Magnetic moments of TlCdVF7 (Cmcm)

The starting structure is that of TlCdZrF7 (Cmcm), with Zr replaced by V.

Method
VASP relaxed the atoms and the lattice in PBE+U, with PBE PAW potentials (F, V_pv, Cd, Tl_d), a 520 eV cutoff, Gaussian smearing of 0.05 eV, U = 3.25 eV on V d and 4×4×3 k-points along the computed cell's own vectors. r2SCAN was run once at that geometry, with no U, from the same starting spins. The spins are collinear and spin–orbit coupling is left out, so no moment has an orbital part. An atom's moment is the part within a sphere round it, so the atoms' moments needn't add up to the cell's. In a test, such moments on V to Ni lay typically 0.2 to 0.4 μB from measured ordered moments. In a test, a search of spin orders like the one below ended with antiparallel spins for three in four known antiferromagnets, and with parallel ones for seven in eight ferromagnets.

Computing times, on virtual CPUs of a shared Intel Xeon server
Method | k-points | Work | Runs | Total CPU time
PBE+U (VASP) | 4×4×3 | 1 cell of 20 atoms, relaxed | 4 | 2.5 h
r2SCAN (VASP) | 4×4×3 | 1 cell of 20 atoms, fixed geometry | 1 | 1.7 h
A total includes any relaxation, mostly from another method's geometry, and further runs for band edges, spin states, other properties or references, whose cells and meshes can differ.

The PBE+U formation energy is against the pure elements, each relaxed by the same method but with no U on V. It includes the fitted corrections of Wang et al. (2021) that the Materials Project uses: −0.462 eV for each F and −1.700 eV for each V. In a test on known compounds, such values lay typically 0.05 eV per atom from measured enthalpies, and over 0.18 in one case of ten. It doesn't show whether the crystal is stable against other compounds.

Results
Property | Method and value
Net spin moment of the 20-atom cell | PBE+U gives 2.00 μB, r2SCAN gives 2.01 μB
Formation energy | PBE+U gives −2.681 eV/atom
Volume | PBE+U gives 15.54 Å³ per atom

In PBE+U the state given has parallel spins, and a gap at the computed k-points. Its spins started with sizes of 3 μB on V. The crystal was first relaxed from a start with parallel spins, and one other pattern of signs was then tried at that geometry. The first state is the one given. The other had antiparallel spins that cancel, and lay within 1 meV per atom of V of it, above or below. So small a difference leaves the true order open. The relaxation kept the symmetry of the atoms and their starting spins. Any distortions of under 0.02 Å were then averaged out.

Structure
The crystal is orthorhombic, Cmcm (No. 63), with a = 6.754 Å, b = 10.959 Å, c = 8.401 Å. These and the sites are of the conventional cell, and the computed one has 20 atoms.

Element | Site | Position | Spin moment in PBE+U (μB) | Spin moment in r2SCAN (μB)
F | 8f | 0, 0.1950, 0.0241 | 0.01 | 0.01
F | 8g | 0.2889, 0.1368, 1/4 | 0.00 | 0.00
F | 8g | 0.1698, 0.3383, 1/4 | −0.02 | −0.02
F | 4c | 0, 0.0171, 1/4 | −0.02 | −0.03
V | 4c | 0, 0.1888, 1/4 | 1.01 | 1.00
Cd | 4c | 0, 0.1970, 3/4 | 0.00 | 0.00
Tl | 4b | 0, 1/2, 0 | 0.00 | 0.00